Relaxed structures: ZrSn2PtSe8

In ZrSn2PtSe8, every Zr atom was replaced by Ti or Hf. Each began in the structure of ZrSn2PtSe8, and the atoms and the lattice relaxed within its symmetry.

ZrSn2PtSe8 (P2/m), relaxed in vdW-DF2 (VASP):
{"group": "P2/m", "cell": {"a": 6.315, "b": 7.867, "c": 6.923, "beta": 90.78}, "sites": [["Pt", "1f", 0, 0.5, 0.5], ["Se", "2m", 0.2589, 0, 0.1754], ["Se", "2n", 0.2417, 0.5, 0.1978], ["Se", "4o", 0.246, 0.2621, 0.6597], ["Sn", "2i", 0, 0.2519, 0], ["Zr", "1c", 0, 0, 0.5]]}

TiSn2PtSe8 (P2/m), relaxed in rev-vdW-DF2 (VASP) (doubtful: it relaxed to a cell whose proportions differ from the given one's by over 8%):
{"group": "P2/m", "cell": {"a": 5.816, "b": 7.494, "c": 6.632, "beta": 90.13}, "sites": [["Pt", "1f", 0, 0.5, 0.5], ["Se", "2m", 0.2702, 0, 0.8151], ["Se", "2n", 0.2573, 0.5, 0.8063], ["Se", "4o", 0.2521, 0.2541, 0.349], ["Sn", "2i", 0, 0.2489, 0], ["Ti", "1c", 0, 0, 0.5]]}

TiSn2PtSe8 (P2/m), relaxed in r2SCAN+D3(BJ) (VASP):
{"group": "P2/m", "cell": {"a": 6.039, "b": 7.421, "c": 6.524, "beta": 90.07}, "sites": [["Pt", "1f", 0, 0.5, 0.5], ["Se", "2m", 0.2593, 0, 0.8203], ["Se", "2n", 0.2457, 0.5, 0.8093], ["Se", "4o", 0.2427, 0.2555, 0.3464], ["Sn", "2i", 0, 0.249, 0], ["Ti", "1c", 0, 0, 0.5]]}

TiSn2PtSe8 (P2/m), relaxed in vdW-DF2 (VASP):
{"group": "P2/m", "cell": {"a": 6.132, "b": 7.822, "c": 6.878, "beta": 90.26}, "sites": [["Pt", "1f", 0, 0.5, 0.5], ["Se", "2m", 0.2598, 0, 0.1872], ["Se", "2n", 0.2501, 0.5, 0.1948], ["Se", "4o", 0.2434, 0.2521, 0.6504], ["Sn", "2i", 0, 0.2492, 0], ["Ti", "1c", 0, 0, 0.5]]}

HfSn2PtSe8 (P2/m), relaxed in rev-vdW-DF2 (VASP):
{"group": "P2/m", "cell": {"a": 6.069, "b": 7.505, "c": 6.643, "beta": 90.31}, "sites": [["Hf", "1c", 0, 0, 0.5], ["Pt", "1f", 0, 0.5, 0.5], ["Se", "2m", 0.2661, 0, 0.1746], ["Se", "2n", 0.2463, 0.5, 0.1956], ["Se", "4o", 0.2517, 0.2629, 0.659], ["Sn", "2i", 0, 0.2512, 0]]}

HfSn2PtSe8 (P2/m), relaxed in vdW-DF2 (VASP):
{"group": "P2/m", "cell": {"a": 6.315, "b": 7.854, "c": 6.905, "beta": 90.55}, "sites": [["Hf", "1c", 0, 0, 0.5], ["Pt", "1f", 0, 0.5, 0.5], ["Se", "2m", 0.258, 0, 0.1774], ["Se", "2n", 0.2423, 0.5, 0.1963], ["Se", "4o", 0.2447, 0.2601, 0.6575], ["Sn", "2i", 0, 0.2517, 0]]}

TiSn2PtSe8 (P2/m), held on the lattice of ZrSn2PtSe8, relaxed in HSE06+D3 (VASP):
{"group": "P2/m", "cell": {"a": 6.314, "b": 7.459, "c": 6.566, "beta": 90.7}, "sites": [["Pt", "1f", 0, 0.5, 0.5], ["Se", "2m", 0.2445, 0, 0.1812], ["Se", "2n", 0.2306, 0.5, 0.1942], ["Se", "4o", 0.2287, 0.2561, 0.655], ["Sn", "2i", 0, 0.249, 0], ["Ti", "1c", 0, 0, 0.5]]}

TiSn2PtSe8 (P2/m), held on the lattice of ZrSn2PtSe8, relaxed in rev-vdW-DF2 (VASP):
{"group": "P2/m", "cell": {"a": 6.064, "b": 7.506, "c": 6.668, "beta": 90.41}, "sites": [["Pt", "1f", 0, 0.5, 0.5], ["Se", "2m", 0.2598, 0, 0.1862], ["Se", "2n", 0.2463, 0.5, 0.1969], ["Se", "4o", 0.2425, 0.2546, 0.6531], ["Sn", "2i", 0, 0.2488, 0], ["Ti", "1c", 0, 0, 0.5]]}

TiSn2PtSe8 (P2/m), held on the lattice of ZrSn2PtSe8, relaxed in r2SCAN+D3(BJ) (VASP):
{"group": "P2/m", "cell": {"a": 6.182, "b": 7.481, "c": 6.594, "beta": 90.55}, "sites": [["Pt", "1f", 0, 0.5, 0.5], ["Se", "2m", 0.2518, 0, 0.181], ["Se", "2n", 0.238, 0.5, 0.1942], ["Se", "4o", 0.2355, 0.2558, 0.6554], ["Sn", "2i", 0, 0.2491, 0], ["Ti", "1c", 0, 0, 0.5]]}

TiSn2PtSe8 (P2/m), held on the lattice of ZrSn2PtSe8, relaxed in vdW-DF2 (VASP):
{"group": "P2/m", "cell": {"a": 6.315, "b": 7.867, "c": 6.923, "beta": 90.78}, "sites": [["Pt", "1f", 0, 0.5, 0.5], ["Se", "2m", 0.252, 0, 0.1886], ["Se", "2n", 0.242, 0.5, 0.1976], ["Se", "4o", 0.2362, 0.2523, 0.6515], ["Sn", "2i", 0, 0.2491, 0], ["Ti", "1c", 0, 0, 0.5]]}
